Relaxed structures: Cd4Zn2STe5

In Cd4Zn2STe5, one Zn atom in 6 (site 1 of 2) was replaced by Mg, Al or Ga. All runs used one cell of 36 atoms, in which the atoms and the lattice relaxed.

Cd4Zn2STe5 (P1), relaxed in r2SCAN:
36
Lattice="-2.0333 4.4402 8.6654 -9.7173 6.6607 -0.0141 -9.7182 -6.6619 -0.0133" pbc="T T T"
Te -8.198 -4.441 0.416
Te -8.198 -0.001 0.416
Te -8.198 4.44 0.415
Zn -13.386 -0.001 1.47
Zn -3.669 2.22 1.483
Zn -13.386 4.44 1.469
Te -11.961 -2.221 1.795
Te -2.243 0 1.809
Te -11.961 2.22 1.795
Zn -7.15 0 2.864
Zn -16.868 2.219 2.85
Zn -7.15 4.441 2.864
Te -15.394 -0.001 3.189
Te -5.676 2.22 3.203
Te -15.394 4.44 3.189
Cd -10.837 -2.222 4.388
Cd -10.836 2.219 4.387
Cd -10.836 6.66 4.387
Te -9.131 -0.001 4.627
Te -18.848 2.219 4.613
Te -9.131 4.44 4.627
Cd -14.067 -0.001 5.732
Cd -4.349 2.22 5.745
Cd -14.067 4.44 5.731
S -12.743 -2.222 6.102
S -12.743 2.219 6.102
S -12.743 6.66 6.101
Cd -8.107 -0.001 7.238
Cd -17.825 2.219 7.224
Cd -8.107 4.44 7.238
Te -6.452 2.22 7.639
Te -16.17 4.439 7.625
Te -6.452 6.66 7.639
Cd -11.897 2.219 8.538
Cd -11.896 6.66 8.538
Cd -2.179 4.44 8.551

Cd4Zn2STe5 (P1), relaxed in PBEsol:
36
Lattice="-2.0155 4.3982 8.5836 -9.6253 6.5975 -0.0123 -9.6269 -6.5998 -0.0112" pbc="T T T"
Te -8.12 -4.401 0.412
Te -8.12 -0.002 0.412
Te -8.119 4.398 0.412
Zn -13.258 -0.001 1.46
Zn -3.632 2.199 1.472
Zn -13.258 4.398 1.46
Te -11.842 -2.201 1.777
Te -2.216 0 1.788
Te -11.842 2.198 1.776
Zn -7.083 -0.001 2.841
Zn -16.709 2.198 2.829
Zn -7.082 4.399 2.841
Te -15.249 -0.002 3.167
Te -5.623 2.199 3.178
Te -15.248 4.397 3.166
Cd -10.738 -2.202 4.349
Cd -10.738 2.197 4.348
Cd -10.737 6.596 4.348
Te -9.05 -0.002 4.586
Te -18.676 2.196 4.574
Te -9.049 4.397 4.586
Cd -13.935 -0.001 5.683
Cd -4.309 2.199 5.694
Cd -13.935 4.398 5.682
S -12.627 -2.201 6.046
S -12.626 2.198 6.045
S -12.626 6.597 6.045
Cd -8.034 -0.001 7.169
Cd -17.66 2.197 7.157
Cd -8.033 4.398 7.169
Te -6.395 2.198 7.565
Te -16.021 4.397 7.553
Te -6.394 6.597 7.565
Cd -11.782 2.197 8.455
Cd -2.156 4.398 8.466
Cd -11.782 6.596 8.454

Cd4Zn2STe5 (P1), relaxed in HSE06:
36
Lattice="-2.0399 4.4526 8.6865 -9.7379 6.6785 -0.0112 -9.7385 -6.6794 -0.0113" pbc="T T T"
Te -8.215 -4.453 0.412
Te -8.214 -0.001 0.412
Te -8.214 4.452 0.412
Zn -13.408 0 1.474
Zn -3.669 2.226 1.486
Zn -13.407 4.452 1.474
Te -11.97 -2.227 1.798
Te -2.232 0 1.809
Te -11.97 2.226 1.798
Zn -7.169 0 2.876
Zn -16.907 2.226 2.865
Zn -7.169 4.453 2.876
Te -15.421 -0.001 3.208
Te -5.682 2.226 3.219
Te -15.42 4.452 3.208
Cd -10.865 -2.227 4.403
Cd -10.865 2.226 4.403
Cd -10.865 6.678 4.403
Te -9.162 -0.001 4.645
Te -18.9 2.225 4.634
Te -9.162 4.452 4.645
Cd -14.105 0 5.758
Cd -4.367 2.226 5.769
Cd -14.105 4.452 5.758
S -12.775 -2.227 6.12
S -12.774 2.226 6.12
S -12.774 6.678 6.12
Cd -17.867 2.226 7.243
Cd -8.129 0 7.254
Cd -8.128 4.452 7.254
Te -16.216 4.452 7.643
Te -6.478 2.226 7.654
Te -6.478 6.678 7.654
Cd -11.914 2.226 8.555
Cd -2.175 4.453 8.566
Cd -11.913 6.678 8.555

Mg substituting for Zn (site 1 of 2) in Cd4Zn2STe5 (P1), 1 in 6, relaxed in r2SCAN:
36
Lattice="-2.0408 4.4583 8.6923 -9.7397 6.6883 -0.0112 -9.7406 -6.6896 -0.0099" pbc="T T T"
Te -8.253 -4.459 0.301
Te -8.215 0.001 0.409
Te -8.225 4.456 0.456
Zn -13.392 -0.023 1.474
Zn -3.665 2.23 1.486
Zn -13.389 4.48 1.472
Te -11.962 -2.241 1.789
Te -2.224 0.011 1.81
Te -11.995 2.228 1.803
Zn -7.161 0.027 2.858
Mg -16.916 2.228 2.859
Zn -7.161 4.431 2.899
Te -15.372 -0.089 3.224
Te -5.677 2.226 3.211
Te -15.374 4.549 3.214
Cd -10.888 -2.213 4.41
Cd -10.864 2.23 4.399
Cd -10.89 6.667 4.421
Te -9.154 0.001 4.613
Te -18.98 2.227 4.714
Te -9.157 4.456 4.653
Cd -14.094 -0.008 5.781
Cd -4.37 2.219 5.767
Cd -14.103 4.474 5.774
S -12.794 -2.243 6.123
S -12.789 2.239 6.101
S -12.783 6.689 6.149
Cd -8.11 -0.001 7.217
Cd -17.883 2.225 7.296
Cd -8.123 4.46 7.263
Te -6.472 2.23 7.667
Te -16.219 4.453 7.66
Te -6.474 6.691 7.67
Cd -11.931 2.245 8.529
Cd -2.188 4.438 8.556
Cd -11.923 6.689 8.584

Mg substituting for Zn (site 1 of 2) in Cd4Zn2STe5 (P1), 1 in 6, relaxed in PBEsol:
36
Lattice="-2.0227 4.4172 8.6119 -9.6498 6.6269 -0.0104 -9.6513 -6.6291 -0.0086" pbc="T T T"
Te -8.179 -4.419 0.286
Te -8.139 0 0.403
Te -8.147 4.415 0.452
Zn -13.264 -0.023 1.463
Zn -3.629 2.21 1.475
Zn -13.26 4.439 1.46
Te -11.845 -2.222 1.77
Te -2.197 0.012 1.79
Te -11.879 2.207 1.784
Zn -7.098 0.029 2.832
Mg -16.759 2.208 2.835
Zn -7.097 4.389 2.877
Te -15.223 -0.098 3.203
Te -5.625 2.205 3.187
Te -15.226 4.516 3.192
Cd -10.793 -2.192 4.371
Cd -10.768 2.208 4.36
Cd -10.796 6.603 4.381
Te -9.075 0 4.571
Te -9.079 4.414 4.612
Te -18.818 2.205 4.679
Cd -13.964 -0.007 5.735
Cd -4.332 2.198 5.716
Cd -13.975 4.433 5.727
S -12.675 2.218 6.044
S -12.681 -2.224 6.067
S -12.669 6.628 6.095
Cd -8.035 -0.001 7.147
Cd -17.72 2.204 7.229
Cd -8.05 4.419 7.194
Te -6.415 2.209 7.595
Te -16.072 4.411 7.589
Te -6.418 6.629 7.598
Cd -11.819 2.226 8.446
Cd -2.165 4.395 8.472
Cd -11.809 6.628 8.502

Mg substituting for Zn (site 1 of 2) in Cd4Zn2STe5 (P1), 1 in 6, relaxed in HSE06:
36
Lattice="-2.0458 4.468 8.7099 -9.7593 6.7021 -0.01 -9.7598 -6.7029 -0.0096" pbc="T T T"
Te -8.264 -4.468 0.309
Te -8.231 0.001 0.406
Te -8.239 4.466 0.445
Zn -13.414 -0.02 1.476
Zn -3.667 2.235 1.488
Zn -13.412 4.487 1.474
Te -11.973 -2.244 1.791
Te -2.216 0.009 1.811
Te -12.002 2.233 1.803
Zn -7.18 0.025 2.87
Mg -16.949 2.233 2.87
Zn -7.18 4.443 2.905
Te -15.401 -0.081 3.237
Te -5.684 2.231 3.227
Te -15.403 4.55 3.229
Cd -10.912 -2.22 4.421
Cd -10.892 2.235 4.411
Cd -10.914 6.685 4.431
Te -9.185 0.001 4.632
Te -19.019 2.232 4.72
Te -9.188 4.466 4.666
Cd -14.131 -0.007 5.799
Cd -4.386 2.226 5.789
Cd -14.138 4.482 5.794
S -12.82 -2.245 6.137
S -12.816 2.242 6.119
S -12.811 6.703 6.16
Cd -8.133 0 7.234
Cd -17.919 2.232 7.302
Cd -8.144 4.469 7.274
Te -6.497 2.235 7.678
Te -16.26 4.464 7.671
Te -6.498 6.704 7.681
Cd -11.945 2.249 8.546
Cd -2.183 4.452 8.57
Cd -11.937 6.704 8.593

Al substituting for Zn (site 1 of 2) in Cd4Zn2STe5 (P1), 1 in 6, relaxed in r2SCAN:
36
Lattice="-2.0107 4.4745 8.6777 -9.744 6.6988 -0.039 -9.7543 -6.714 -0.047" pbc="T T T"
Te -8.255 -4.479 0.403
Te -8.241 -0.003 0.401
Te -8.228 4.47 0.383
Zn -13.423 0.012 1.412
Zn -13.421 4.438 1.414
Zn -3.713 2.228 1.47
Te -12.035 -2.247 1.76
Te -2.28 -0.008 1.806
Te -11.988 2.224 1.764
Zn -7.185 0.024 2.838
Al -16.896 2.224 2.788
Zn -7.178 4.437 2.825
Te -15.445 -0.01 3.17
Te -5.698 2.23 3.212
Te -15.439 4.458 3.174
Cd -10.872 -2.206 4.336
Cd -10.862 6.667 4.343
Cd -10.85 2.235 4.364
Te -9.15 -0.004 4.625
Te -18.883 2.222 4.552
Te -9.139 4.464 4.61
Cd -14.021 -0.006 5.749
Cd -4.298 2.235 5.74
Cd -14.008 4.467 5.742
S -12.75 -2.254 6.066
S -12.744 2.226 6.085
S -12.739 6.714 6.074
Cd -8.091 0.009 7.232
Cd -17.831 2.224 7.208
Cd -8.12 4.465 7.237
Te -6.455 2.24 7.627
Te -16.201 4.467 7.582
Te -6.456 6.692 7.626
Cd -11.938 2.275 8.525
Cd -11.896 6.711 8.502
Cd -2.195 4.44 8.554

Al substituting for Zn (site 1 of 2) in Cd4Zn2STe5 (P1), 1 in 6, relaxed in PBEsol:
36
Lattice="-1.9938 4.434 8.5951 -9.6496 6.6378 -0.0355 -9.66 -6.6531 -0.0437" pbc="T T T"
Te -8.181 -4.438 0.384
Te -8.16 -0.002 0.396
Te -8.148 4.428 0.381
Zn -13.291 0.009 1.407
Zn -13.288 4.399 1.408
Zn -3.673 2.208 1.46
Te -11.911 -2.228 1.742
Te -11.866 2.203 1.748
Te -2.251 -0.006 1.785
Zn -7.114 0.024 2.815
Al -16.733 2.205 2.769
Zn -7.108 4.396 2.804
Te -15.288 -0.026 3.154
Te -5.641 2.209 3.189
Te -15.281 4.433 3.158
Cd -10.77 -2.185 4.298
Cd -10.747 2.215 4.325
Cd -10.762 6.606 4.306
Te -18.72 2.202 4.524
Te -9.065 -0.003 4.583
Te -9.057 4.424 4.571
Cd -13.892 -0.007 5.7
Cd -4.26 2.213 5.689
Cd -13.881 4.425 5.696
S -12.634 -2.232 6.01
S -12.627 2.205 6.026
S -12.623 6.649 6.021
Cd -17.664 2.204 7.141
Cd -8.015 0.01 7.163
Cd -8.043 4.425 7.168
Te -16.049 4.426 7.513
Te -6.395 2.221 7.553
Te -6.398 6.632 7.553
Cd -11.82 2.255 8.44
Cd -11.779 6.65 8.423
Cd -2.172 4.399 8.468

Al substituting for Zn (site 1 of 2) in Cd4Zn2STe5 (P1), 1 in 6, relaxed in HSE06:
36
Lattice="-2.0278 4.4819 8.6912 -9.7699 6.7168 -0.0295 -9.7741 -6.7232 -0.0334" pbc="T T T"
Te -8.266 -4.493 0.422
Te -8.263 -0.002 0.407
Te -8.253 4.479 0.384
Zn -13.447 0.024 1.426
Zn -13.446 4.452 1.422
Zn -3.714 2.236 1.469
Te -12.049 -2.242 1.775
Te -2.27 -0.005 1.802
Te -11.999 2.237 1.778
Al -16.939 2.238 2.819
Zn -7.207 4.454 2.842
Zn -7.21 0.025 2.859
Te -15.483 0.014 3.189
Te -5.709 2.239 3.215
Te -15.479 4.458 3.188
Cd -10.902 -2.213 4.361
Cd -10.887 2.241 4.393
Cd -10.899 6.686 4.361
Te -9.186 -0.001 4.649
Te -18.928 2.233 4.575
Te -9.179 4.477 4.63
Cd -14.072 0.002 5.787
Cd -4.326 2.239 5.758
Cd -14.06 4.476 5.776
S -12.791 -2.251 6.087
S -12.781 2.233 6.121
S -12.783 6.73 6.092
Cd -17.889 2.236 7.238
Cd -8.122 0.009 7.255
Cd -8.156 4.475 7.256
Te -6.492 2.247 7.634
Te -16.261 4.482 7.604
Te -6.498 6.709 7.634
Cd -11.93 6.722 8.521
Cd -11.961 2.27 8.56
Cd -2.202 4.444 8.563

Ga substituting for Zn (site 1 of 2) in Cd4Zn2STe5 (P1), 1 in 6, relaxed in r2SCAN:
36
Lattice="-2.0142 4.472 8.6891 -9.7324 6.6934 -0.0316 -9.7448 -6.7118 -0.0401" pbc="T T T"
Te -8.28 -4.489 0.315
Te -8.22 -0.014 0.398
Te -8.21 4.463 0.424
Zn -13.403 -0.02 1.438
Zn -13.391 4.465 1.44
Zn -3.676 2.23 1.477
Te -11.983 -2.254 1.758
Te -2.242 0.002 1.807
Te -11.991 2.22 1.777
Zn -7.163 0.034 2.842
Ga -16.86 2.234 2.785
Zn -7.156 4.43 2.868
Te -15.385 -0.088 3.201
Te -5.674 2.227 3.212
Te -15.368 4.547 3.206
Cd -10.864 -2.23 4.359
Cd -10.849 2.229 4.371
Cd -10.859 6.678 4.378
Te -9.148 -0.008 4.607
Te -18.904 2.212 4.607
Te -9.143 4.459 4.631
Cd -14.045 -0.016 5.758
Cd -4.34 2.222 5.758
Cd -14.047 4.495 5.761
S -12.768 -2.269 6.072
S -12.769 2.241 6.072
S -12.734 6.713 6.126
Cd -8.104 0.002 7.217
Cd -17.84 2.221 7.226
Cd -8.104 4.467 7.244
Te -16.198 4.46 7.62
Te -6.46 2.23 7.655
Te -6.45 6.698 7.652
Cd -11.92 2.253 8.503
Cd -2.187 4.432 8.543
Cd -11.881 6.705 8.559

Ga substituting for Zn (site 1 of 2) in Cd4Zn2STe5 (P1), 1 in 6, relaxed in PBEsol:
36
Lattice="-1.9967 4.4294 8.6075 -9.6405 6.6286 -0.0289 -9.6541 -6.6485 -0.0378" pbc="T T T"
Te -8.198 -4.447 0.318
Te -8.143 -0.015 0.393
Te -8.133 4.42 0.417
Zn -13.275 -0.017 1.428
Zn -13.264 4.416 1.429
Zn -3.644 2.209 1.466
Te -11.869 -2.234 1.742
Te -2.221 0.002 1.789
Te -11.869 2.197 1.76
Zn -7.098 0.028 2.817
Ga -16.707 2.21 2.769
Zn -7.091 4.389 2.841
Te -15.242 -0.084 3.178
Te -5.623 2.204 3.19
Te -15.226 4.495 3.182
Cd -10.768 -2.205 4.32
Cd -10.747 2.206 4.333
Cd -10.762 6.61 4.337
Te -9.065 -0.01 4.568
Te -18.736 2.19 4.571
Te -9.061 4.416 4.589
Cd -13.914 -0.014 5.709
Cd -4.296 2.201 5.705
Cd -13.913 4.445 5.713
S -12.652 -2.244 6.018
S -12.648 2.216 6.018
S -12.619 6.646 6.068
Cd -8.027 0.003 7.151
Cd -17.674 2.199 7.159
Cd -8.031 4.424 7.175
Te -16.048 4.415 7.547
Te -6.401 2.211 7.579
Te -6.393 6.633 7.578
Cd -11.807 2.232 8.426
Cd -2.167 4.39 8.462
Cd -11.767 6.641 8.474

Ga substituting for Zn (site 1 of 2) in Cd4Zn2STe5 (P1), 1 in 6, relaxed in HSE06:
36
Lattice="-2.0274 4.4826 8.7038 -9.7552 6.7186 -0.0269 -9.7609 -6.727 -0.0293" pbc="T T T"
Te -8.281 -4.489 0.328
Te -8.239 -0.005 0.394
Te -8.229 4.477 0.416
Zn -13.419 -0.017 1.449
Zn -13.414 4.491 1.449
Zn -3.675 2.239 1.479
Te -11.988 -2.255 1.77
Te -2.227 0.007 1.808
Te -12.005 2.235 1.784
Ga -16.889 2.239 2.817
Zn -7.186 0.04 2.857
Zn -7.178 4.439 2.879
Te -15.412 -0.093 3.219
Te -5.679 2.235 3.227
Te -15.408 4.572 3.216
Cd -10.894 -2.232 4.385
Cd -10.883 2.24 4.39
Cd -10.894 6.702 4.398
Te -9.183 -0.002 4.629
Te -18.958 2.229 4.629
Te -9.18 4.475 4.646
Cd -14.09 -0.018 5.784
Cd -4.36 2.231 5.782
Cd -14.099 4.504 5.781
S -12.797 -2.268 6.106
S -12.807 2.248 6.093
S -12.781 6.73 6.14
Cd -8.123 0.003 7.234
Cd -17.886 2.232 7.244
Cd -8.132 4.481 7.257
Te -16.249 4.476 7.638
Te -6.489 2.241 7.666
Te -6.483 6.718 7.662
Cd -11.94 2.262 8.523
Cd -2.177 4.449 8.563
Cd -11.912 6.726 8.571
